Relaxed structures: Ca3Ga4Si2

In Ca3Ga4Si2, every Si atom was replaced by Sn or Pb. Each began in the structure of Ca3Ga4Si2, and the atoms and the lattice relaxed within its symmetry.

Ca3Ga4Si2 (C2/m), relaxed in PBEsol (GPAW) (doubtful):
{"group": "C2/m", "cell": {"a": 11.259, "b": 4.168, "c": 8.411, "beta": 99.45}, "sites": [["Ca", "2a", 0, 0, 0], ["Ca", "4i", 0.1717, 0.5, 0.66], ["Ga", "4i", 0.0361, 0, 0.3704], ["Ga", "4i", 0.2386, 0.5, 0.0695], ["Si", "4i", 0.1156, 0.5, 0.2808]]}

Ca3Ga4Si2 (C2/m), relaxed in r2SCAN (GPAW):
{"group": "C2/m", "cell": {"a": 11.427, "b": 4.169, "c": 8.45, "beta": 97.86}, "sites": [["Ca", "2a", 0, 0, 0], ["Ca", "4i", 0.1692, 0.5, 0.6639], ["Ga", "4i", 0.0442, 0, 0.3775], ["Ga", "4i", 0.2352, 0.5, 0.0654], ["Si", "4i", 0.1158, 0.5, 0.2801]]}

Ca3Ga4Sn2 (C2/m), relaxed in r2SCAN (GPAW):
{"group": "C2/m", "cell": {"a": 11.95, "b": 4.386, "c": 8.723, "beta": 100.23}, "sites": [["Ca", "2a", 0, 0, 0], ["Ca", "4i", 0.1709, 0.5, 0.6686], ["Ga", "4i", 0.0182, 0, 0.3645], ["Ga", "4i", 0.246, 0.5, 0.0644], ["Sn", "4i", 0.118, 0.5, 0.2849]]}
